Relaxed structures: Cr3Fe4

Films of Cr3Fe4 with (100) faces were cut to different thicknesses. Each has the bulk's composition, and bare surfaces. Indices refer to the conventional cell of the ordered crystal (C2/m). On the cubic axes of the simpler crystal in which Cr and Fe aren't told apart, (100) is of the type {332}. The in-plane lattice was held at the bulk's, and all atoms relaxed.

The (100) surface of Cr3Fe4 (C2/m), 4.1 Å film, spin-polarized, relaxed in PBEsol (Quantum ESPRESSO) (doubtful):
7
Lattice="4.6395 0 0 0 3.9882 0 0 0 16.6376" pbc="T T F"
Cr 0.109 1.994 6.464
Fe 1.776 0 7.186
Fe 2.81 1.994 7.914
Cr 4.106 0 8.319
Fe 0.762 1.994 8.724
Fe 1.796 0 9.451
Cr 3.463 1.994 10.173

The (100) surface of Cr3Fe4 (C2/m), 8.3 Å film, spin-polarized, relaxed in PBEsol (Quantum ESPRESSO) (doubtful):
14
Lattice="4.6395 0 0 0 3.9882 0 0 0 20.7834" pbc="T T F"
Cr 0.175 1.994 6.539
Fe 1.726 0 7.188
Fe 2.759 1.994 7.895
Cr 4.172 0 8.18
Fe 0.686 1.994 8.922
Fe 1.964 0 9.516
Cr 3.22 1.994 10.163
Cr 4.457 0 10.621
Fe 1.074 1.994 11.267
Fe 2.352 0 11.862
Cr 3.506 1.994 12.603
Fe 0.279 0 12.888
Fe 1.312 1.994 13.595
Cr 2.863 0 14.245

The (100) surface of Cr3Fe4 (C2/m), 12.4 Å film, spin-polarized, relaxed in PBEsol (Quantum ESPRESSO) (doubtful):
21
Lattice="4.6395 0 0 0 3.9882 0 0 0 24.9292" pbc="T T F"
Cr 0.149 1.994 6.514
Fe 1.718 0 7.181
Fe 2.758 1.994 7.89
Cr 4.172 0 8.163
Fe 0.678 1.994 8.92
Fe 1.954 0 9.513
Cr 3.205 1.994 10.139
Cr 4.457 0 10.632
Fe 1.069 1.994 11.276
Fe 2.314 0 11.898
Cr 3.572 1.994 12.465
Fe 0.19 0 13.031
Fe 1.435 1.994 13.653
Cr 2.687 0 14.297
Cr 3.939 1.994 14.79
Fe 0.55 0 15.416
Fe 1.826 1.994 16.009
Cr 2.971 0 16.766
Fe 4.385 1.994 17.039
Fe 0.786 0 17.748
Cr 2.355 1.994 18.415
